Computed properties of Zn3AsI3 (Pm)

This crystal was derived from Zn3SbI3 (Pm) by replacing Sb by As.

The geometry is from r2SCAN (our DFT code, 500 eV cutoff) under symmetry constraints. Single-point runs followed with the hybrid HSE06 (VASP). Values from PBEsol (our DFT code) follow a separate relaxation.

Computing times, on virtual CPUs of a shared AMD EPYC server
Method | k-points | One run
r2SCAN (our DFT code) | 4×6×3 | 85 s on 1 CPU
PBEsol (our DFT code) | 4×6×3 | 53 s on 1 CPU
MS-PBEl (VASP) | 4×6×3 | not given
HSE06 (VASP) | 2×3×2 | not given
DD-r2SCANH (VASP) | 2×3×2 | not given
One run is the wall time to compute the 7-atom cell from scratch, at fixed geometry with those k-points, plus any analysis of its bands, orbitals and charges, which differs between methods. One run of DD-r2SCANH (VASP) leaves out the run for its permittivity.

Spin-orbit coupling is left out of the properties listed below, though the crystal holds I. The formation energy's elemental references include the I2 molecule.

The crystal is monoclinic (Pm). Its primitive cell in JSON:
{"lattice_angstrom": [[6.9999, 0.0, 0.0282], [0.0, 4.221, 0.0], [-0.0229, 0.0, 7.4042]], "species": ["Zn", "Zn", "Zn", "As", "I", "I", "I"], "fractional": [[0.9891, 0.0, 0.9933], [0.5209, 0.0, 0.7261], [0.9589, 0.5, 0.5775], [0.86, 0.0, 0.6965], [0.361, 0.0, 0.0461], [0.8648, 0.5, 0.202], [0.3584, 0.5, 0.5424]]}

At 0 K, r2SCAN finds no imaginary vibration at the zone centre.

Property | Method and value
Band gap (eV) | r2SCAN gives 1.98, HSE06 gives 2.47, PBEsol gives 1.43
Formation energy (eV/atom) | r2SCAN gives −0.646, PBEsol gives −0.534
Volume per atom (Å³) | r2SCAN gives 31.25, PBEsol gives 30.16
Mean static permittivity | r2SCAN gives 9.1, PBEsol gives 9.5
Bulk modulus (GPa) | PBEsol gives 26
Harmonic-mean electron mass (m_e) | r2SCAN gives 0.169, PBEsol gives 0.139

In r2SCAN the gap is direct.